Relaxed structures: ZrTi2PtSi4

In ZrTi2PtSi4, one Pt atom in 4 was replaced by Ag or Au. All runs used one cell of 32 atoms, in which the atoms and the lattice relaxed.

ZrTi2PtSi4 (Pm), relaxed in PBEsol (VASP):
{"group": "Pm", "cell": {"a": 4.943, "b": 3.71, "c": 6.698, "beta": 91.12}, "sites": [["Pt", "1b", 0.126, 0.5, 0.8637], ["Si", "1a", 0.1412, 0, 0.5436], ["Si", "1a", 0.3463, 0, 0.0426], ["Si", "1b", 0.6471, 0.5, 0.9593], ["Si", "1b", 0.8613, 0.5, 0.4342], ["Ti", "1a", 0.8596, 0, 0.1759], ["Ti", "1b", 0.3795, 0.5, 0.3068], ["Zr", "1a", 0.6391, 0, 0.6738]]}

Ag substituting for Pt in ZrTi2PtSi4 (Pm), 1 in 4, relaxed in PBEsol (VASP):
32
Lattice="-4.9128 0 6.8666 4.9522 0 6.8941 -4.9325 7.3682 -0.0138" pbc="T T T"
Zr -1.805 3.705 2.249
Si -4.238 3.683 3.183
Si -4.228 7.322 3.216
Si -0.681 1.842 3.885
Si -5.624 5.496 3.891
Ti -3.038 1.842 4.755
Ti 1.882 1.842 4.79
Ti -3.041 5.534 4.784
Ti -0.653 3.699 5.648
Ti -5.585 7.354 5.634
Ti -5.603 3.65 5.671
Si -3.166 0.032 6.524
Si -3.166 3.652 6.524
Si 1.738 3.7 6.584
Si -3.194 7.352 6.57
Si -1.718 1.842 7.14
Si -6.641 5.529 7.135
Si -1.708 5.523 7.149
Si 3.169 1.842 7.182
Pt -4.276 5.466 7.64
Pt 0.631 1.842 7.665
Pt 0.656 5.587 7.654
Ag -4.315 1.842 8.07
Zr -1.758 0.003 9.109
Zr -1.758 3.681 9.109
Zr -1.785 7.348 9.129
Si 0.714 0.001 10.078
Si -4.208 3.731 10.096
Si -0.659 1.842 10.778
Si -5.604 5.557 10.772
Ti -3.021 5.518 11.664
Ti -0.651 0.034 12.565

Au substituting for Pt in ZrTi2PtSi4 (Pm), 1 in 4, relaxed in PBEsol (VASP):
32
Lattice="-4.894 0 6.8147 4.9619 0 6.8625 -4.9279 7.4048 -0.0239" pbc="T T T"
Pt -4.286 5.582 0.806
Zr -1.772 3.702 2.233
Si -4.223 3.701 3.136
Si -4.217 7.39 3.181
Si -5.596 5.535 3.846
Si -0.67 1.851 3.894
Ti -3.033 1.851 4.733
Ti -3.023 5.563 4.744
Ti 1.895 1.851 4.779
Ti -5.588 3.695 5.622
Ti -0.653 3.725 5.632
Ti -5.581 7.383 5.608
Si -3.151 3.706 6.492
Si 1.745 3.722 6.55
Si -8.079 7.401 6.468
Si -3.183 7.385 6.526
Si -1.697 1.851 7.095
Si 3.148 1.851 7.135
Si -6.618 5.549 7.097
Si -1.69 5.558 7.12
Pt 0.644 1.851 7.642
Pt -4.252 5.525 7.645
Au -4.335 1.851 7.765
Zr -1.74 0.01 9.057
Zr 3.19 0 9.095
Zr -1.74 3.692 9.057
Si 0.739 0.001 9.998
Si -4.183 3.718 10.02
Si -0.631 1.851 10.722
Si -5.562 5.572 10.685
Ti -2.989 5.544 11.583
Ti -0.626 0.008 12.485
